Relaxed structures: BaSrCrTaO6

Hydrostatic pressure was applied to BaSrCrTaO6. The atoms and the lattice relaxed at each pressure.

BaSrCrTaO6 (F-43m), spin-polarized, not the ground state, relaxed in HSE12:
{"group": "F-43m", "cell": {"a": 7.951}, "sites": [["Ba", "4c", 0.25, 0.25, 0.25], ["Cr", "4a", 0, 0, 0], ["O", "24f", 0, 0, 0.2511], ["Sr", "4d", 0.25, 0.25, 0.75], ["Ta", "4b", 0, 0, 0.5]]}

BaSrCrTaO6 (F-43m), at 2 GPa, spin-polarized, not the ground state, relaxed in HSE06:
{"group": "F-43m", "cell": {"a": 7.934}, "sites": [["Ba", "4d", 0.25, 0.25, 0.75], ["Cr", "4a", 0, 0, 0], ["O", "24f", 0, 0, 0.2507], ["Sr", "4c", 0.25, 0.25, 0.25], ["Ta", "4b", 0, 0, 0.5]]}

BaSrCrTaO6 (F-43m), at 2 GPa, spin-polarized, not the ground state, relaxed in PBEsol:
{"group": "F-43m", "cell": {"a": 7.894}, "sites": [["Ba", "4c", 0.25, 0.25, 0.25], ["Cr", "4a", 0, 0, 0], ["O", "24f", 0, 0, 0.2491], ["Sr", "4d", 0.25, 0.25, 0.75], ["Ta", "4b", 0, 0, 0.5]]}

BaSrCrTaO6 (F-43m), at 2 GPa, spin-polarized, not the ground state, relaxed in r2SCAN:
{"group": "F-43m", "cell": {"a": 7.947}, "sites": [["Ba", "4d", 0.25, 0.25, 0.75], ["Cr", "4a", 0, 0, 0], ["O", "24f", 0, 0, 0.2505], ["Sr", "4c", 0.25, 0.25, 0.25], ["Ta", "4b", 0, 0, 0.5]]}

BaSrCrTaO6 (F-43m), at 2 GPa, spin-polarized, not the ground state, relaxed in HSE12:
{"group": "F-43m", "cell": {"a": 7.923}, "sites": [["Ba", "4c", 0.25, 0.25, 0.25], ["Cr", "4a", 0, 0, 0], ["O", "24f", 0, 0, 0.2508], ["Sr", "4d", 0.25, 0.25, 0.75], ["Ta", "4b", 0, 0, 0.5]]}

BaSrCrTaO6 (F-43m), at 4 GPa, spin-polarized, not the ground state, relaxed in HSE06:
{"group": "F-43m", "cell": {"a": 7.907}, "sites": [["Ba", "4d", 0.25, 0.25, 0.75], ["Cr", "4a", 0, 0, 0], ["O", "24f", 0, 0, 0.2505], ["Sr", "4c", 0.25, 0.25, 0.25], ["Ta", "4b", 0, 0, 0.5]]}

BaSrCrTaO6 (F-43m), at 4 GPa, spin-polarized, not the ground state, relaxed in PBEsol:
{"group": "F-43m", "cell": {"a": 7.867}, "sites": [["Ba", "4d", 0.25, 0.25, 0.75], ["Cr", "4a", 0, 0, 0], ["O", "24f", 0, 0, 0.2489], ["Sr", "4c", 0.25, 0.25, 0.25], ["Ta", "4b", 0, 0, 0.5]]}

BaSrCrTaO6 (F-43m), at 4 GPa, spin-polarized, not the ground state, relaxed in r2SCAN:
{"group": "F-43m", "cell": {"a": 7.919}, "sites": [["Ba", "4c", 0.25, 0.25, 0.25], ["Cr", "4a", 0, 0, 0], ["O", "24f", 0, 0, 0.2502], ["Sr", "4d", 0.25, 0.25, 0.75], ["Ta", "4b", 0, 0, 0.5]]}

BaSrCrTaO6 (F-43m), at 4 GPa, spin-polarized, not the ground state, relaxed in HSE12:
{"group": "F-43m", "cell": {"a": 7.896}, "sites": [["Ba", "4d", 0.25, 0.25, 0.75], ["Cr", "4a", 0, 0, 0], ["O", "24f", 0, 0, 0.2506], ["Sr", "4c", 0.25, 0.25, 0.25], ["Ta", "4b", 0, 0, 0.5]]}

BaSrCrTaO6 (F-43m), at 6 GPa, spin-polarized, not the ground state, relaxed in HSE06:
{"group": "F-43m", "cell": {"a": 7.881}, "sites": [["Ba", "4c", 0.25, 0.25, 0.25], ["Cr", "4a", 0, 0, 0], ["O", "24f", 0, 0, 0.2502], ["Sr", "4d", 0.25, 0.25, 0.75], ["Ta", "4b", 0, 0, 0.5]]}

BaSrCrTaO6 (F-43m), at 6 GPa, spin-polarized, not the ground state, relaxed in PBEsol:
{"group": "F-43m", "cell": {"a": 7.841}, "sites": [["Ba", "4d", 0.25, 0.25, 0.75], ["Cr", "4a", 0, 0, 0], ["O", "24f", 0, 0, 0.2486], ["Sr", "4c", 0.25, 0.25, 0.25], ["Ta", "4b", 0, 0, 0.5]]}

BaSrCrTaO6 (F-43m), at 6 GPa, spin-polarized, not the ground state, relaxed in r2SCAN:
{"group": "F-43m", "cell": {"a": 7.893}, "sites": [["Ba", "4d", 0.25, 0.25, 0.75], ["Cr", "4a", 0, 0, 0], ["O", "24f", 0, 0, 0.25], ["Sr", "4c", 0.25, 0.25, 0.25], ["Ta", "4b", 0, 0, 0.5]]}

BaSrCrTaO6 (F-43m), at 6 GPa, spin-polarized, not the ground state, relaxed in HSE12:
{"group": "F-43m", "cell": {"a": 7.871}, "sites": [["Ba", "4c", 0.25, 0.25, 0.25], ["Cr", "4a", 0, 0, 0], ["O", "24f", 0, 0, 0.2503], ["Sr", "4d", 0.25, 0.25, 0.75], ["Ta", "4b", 0, 0, 0.5]]}

BaSrCrTaO6 (F-43m), at 8 GPa, spin-polarized, not the ground state, relaxed in HSE06:
{"group": "F-43m", "cell": {"a": 7.856}, "sites": [["Ba", "4c", 0.25, 0.25, 0.25], ["Cr", "4a", 0, 0, 0], ["O", "24f", 0, 0, 0.25], ["Sr", "4d", 0.25, 0.25, 0.75], ["Ta", "4b", 0, 0, 0.5]]}

BaSrCrTaO6 (F-43m), at 8 GPa, spin-polarized, not the ground state, relaxed in PBEsol:
{"group": "F-43m", "cell": {"a": 7.816}, "sites": [["Ba", "4c", 0.25, 0.25, 0.25], ["Cr", "4a", 0, 0, 0], ["O", "24f", 0, 0, 0.2484], ["Sr", "4d", 0.25, 0.25, 0.75], ["Ta", "4b", 0, 0, 0.5]]}

BaSrCrTaO6 (F-43m), at 8 GPa, spin-polarized, not the ground state, relaxed in r2SCAN:
{"group": "F-43m", "cell": {"a": 7.868}, "sites": [["Ba", "4c", 0.25, 0.25, 0.25], ["Cr", "4a", 0, 0, 0], ["O", "24f", 0, 0, 0.2497], ["Sr", "4d", 0.25, 0.25, 0.75], ["Ta", "4b", 0, 0, 0.5]]}

BaSrCrTaO6 (F-43m), at 8 GPa, spin-polarized, not the ground state, relaxed in HSE12:
{"group": "F-43m", "cell": {"a": 7.846}, "sites": [["Ba", "4d", 0.25, 0.25, 0.75], ["Cr", "4a", 0, 0, 0], ["O", "24f", 0, 0, 0.2501], ["Sr", "4c", 0.25, 0.25, 0.25], ["Ta", "4b", 0, 0, 0.5]]}
